Relaxed structures: Si4CGe3

In Si4CGe3, one C atom in 4 was replaced by B, N or Sn. All runs used one cell of 32 atoms, in which the atoms and the lattice relaxed.

Si4CGe3 (Pmm2), relaxed in PBEsol:
{"group": "Pmm2", "cell": {"a": 3.682, "b": 7.443, "c": 5.224}, "sites": [["C", "1d", 0.5, 0.5, 0.2574], ["Ge", "1c", 0.5, 0, 0.2512], ["Ge", "2g", 0, 0.2738, 0.7521], ["Si", "1a", 0, 0, 0.9706], ["Si", "1b", 0, 0.5, 0.0715], ["Si", "2h", 0.5, 0.29, 0.4725]]}

B substituting for C in Si4CGe3 (Pmm2), 1 in 4, relaxed in r2SCAN:
{"group": "Fmm2", "cell": {"a": 14.748, "b": 14.935, "c": 10.571}, "sites": [["B", "4a", 0, 0, 0.7479], ["C", "4a", 0, 0, 0.2455], ["C", "8d", 0.2475, 0, 0.2464], ["Ge", "8b", 0.25, 0.25, 0.2496], ["Ge", "8c", 0, 0.2484, 0.248], ["Ge", "16e", 0.1254, 0.1154, 0.4981], ["Ge", "16e", 0.1263, 0.1137, 0.0002], ["Si", "8c", 0, 0.1048, 0.1375], ["Si", "8c", 0, 0.1091, 0.6353], ["Si", "8d", 0.1241, 0, 0.3425], ["Si", "8d", 0.1294, 0, 0.8432], ["Si", "16e", 0.1252, 0.2492, 0.8878], ["Si", "16e", 0.2498, 0.106, 0.6394]]}

B substituting for C in Si4CGe3 (Pmm2), 1 in 4, relaxed in PBEsol:
{"group": "Fmm2", "cell": {"a": 14.691, "b": 14.904, "c": 10.562}, "sites": [["B", "4a", 0, 0, 0.7488], ["C", "4a", 0, 0, 0.2463], ["C", "8d", 0.2472, 0, 0.247], ["Ge", "8b", 0.25, 0.25, 0.2491], ["Ge", "8c", 0, 0.2484, 0.2474], ["Ge", "16e", 0.1254, 0.1147, 0.498], ["Ge", "16e", 0.1264, 0.1128, 0.9999], ["Si", "8c", 0, 0.1043, 0.1379], ["Si", "8c", 0, 0.1085, 0.6359], ["Si", "8d", 0.1239, 0, 0.3408], ["Si", "8d", 0.1299, 0, 0.8412], ["Si", "16e", 0.1252, 0.2491, 0.8886], ["Si", "16e", 0.2498, 0.1056, 0.6401]]}

N substituting for C in Si4CGe3 (Pmm2), 1 in 4, relaxed in r2SCAN:
32
Lattice="-7.4856 0 -5.1095 7.5788 0 -5.2457 0.0466 -7.4324 -5.1776" pbc="T T T"
Si 0.158 -7.373 -15.326
Ge 5.76 -7.413 -11.656
Si -0.4 -3.711 -10.737
Si 3.86 -7.431 -10.264
Si -3.673 -7.424 -10.196
Ge 0.009 -5.393 -9.108
Ge 3.815 -5.403 -9.135
Ge 0.009 -2.029 -9.108
Ge 3.815 -2.019 -9.135
Ge -3.714 -5.433 -9.026
Ge -3.714 -1.989 -9.026
Si 1.901 -5.261 -7.699
Si 1.901 -2.161 -7.699
Si -1.813 -5.296 -7.612
Si 5.639 -5.277 -7.647
Si -1.813 -2.127 -7.612
Si 5.639 -2.146 -7.647
Si -5.482 -5.221 -7.491
Si -5.482 -2.202 -7.491
N -4.933 -3.711 -6.649
Ge 1.914 -7.422 -6.47
C -1.721 -3.711 -6.492
C 1.86 -3.711 -6.53
C 5.372 -3.711 -6.527
Ge 1.914 -0.001 -6.47
Ge -1.819 -0.009 -6.41
Si -3.508 -3.711 -5.553
Si 0.061 -3.711 -5.506
Si 3.634 -3.711 -5.542
Si 0.065 -0.049 -4.971
Ge 0.042 -5.336 -3.755
Ge 0.042 -2.087 -3.755

N substituting for C in Si4CGe3 (Pmm2), 1 in 4, relaxed in PBEsol:
32
Lattice="-7.4736 0 -5.1074 7.5488 0 -5.2173 0.0376 -7.4132 -5.1623" pbc="T T T"
Si 0.132 -7.351 -15.256
Ge 5.738 -7.393 -11.616
Si -0.372 -3.702 -10.811
Si -3.681 -7.398 -10.174
Ge 3.787 -5.387 -9.104
Ge -0.001 -5.343 -9.11
Ge -0.001 -2.06 -9.11
Ge 3.787 -2.017 -9.104
Ge -3.732 -5.41 -8.99
Ge -3.732 -1.994 -8.99
Si 1.875 -5.24 -7.675
Si 1.875 -2.163 -7.675
Si -1.811 -5.274 -7.598
Si 5.6 -5.258 -7.607
Si -1.811 -2.129 -7.598
Si 5.6 -2.146 -7.607
Si -5.499 -5.201 -7.446
Si -5.499 -2.202 -7.446
N -4.928 -3.702 -6.606
C -1.708 -3.702 -6.47
C 1.838 -3.702 -6.5
C 5.325 -3.702 -6.495
Ge 1.887 -7.392 -6.45
Ge -1.811 -0.011 -6.399
Ge 1.887 -0.011 -6.45
Si -3.479 -3.702 -5.546
Si 0.061 -3.702 -5.509
Si 3.605 -3.702 -5.527
Si 3.793 -0.005 -5.067
Si 0.057 -0.053 -4.931
Ge 0.033 -5.303 -3.733
Ge 0.033 -2.101 -3.733

Sn substituting for C in Si4CGe3 (Pmm2), 1 in 4, relaxed in r2SCAN:
{"group": "Fmm2", "cell": {"a": 15.098, "b": 15.153, "c": 10.656}, "sites": [["C", "4a", 0, 0, 0.4941], ["C", "8d", 0.2381, 0, 0.4979], ["Ge", "8b", 0.25, 0.25, 0.4993], ["Ge", "8c", 0, 0.2401, 0.5017], ["Ge", "16e", 0.1291, 0.1173, 0.7457], ["Ge", "16e", 0.1291, 0.1165, 0.2535], ["Si", "8c", 0, 0.1019, 0.3846], ["Si", "8c", 0, 0.1333, 0.8653], ["Si", "8d", 0.1192, 0, 0.5927], ["Si", "8d", 0.1552, 0, 0.1095], ["Si", "16e", 0.1278, 0.2493, 0.1339], ["Si", "16e", 0.2492, 0.1071, 0.3921], ["Sn", "4a", 0, 0, 0.003]]}

Sn substituting for C in Si4CGe3 (Pmm2), 1 in 4, relaxed in PBEsol:
{"group": "Fmm2", "cell": {"a": 15.065, "b": 15.138, "c": 10.615}, "sites": [["C", "4a", 0, 0, 0.4946], ["C", "8d", 0.2364, 0, 0.4982], ["Ge", "8b", 0.25, 0.25, 0.4983], ["Ge", "8c", 0, 0.2391, 0.5019], ["Ge", "16e", 0.1292, 0.1162, 0.2528], ["Ge", "16e", 0.1294, 0.1162, 0.746], ["Si", "8c", 0, 0.1012, 0.3841], ["Si", "8c", 0, 0.1338, 0.866], ["Si", "8d", 0.1182, 0, 0.591], ["Si", "8d", 0.1571, 0, 0.1082], ["Si", "16e", 0.128, 0.2498, 0.1346], ["Si", "16e", 0.2489, 0.1064, 0.393], ["Sn", "4a", 0, 0, 0.0044]]}
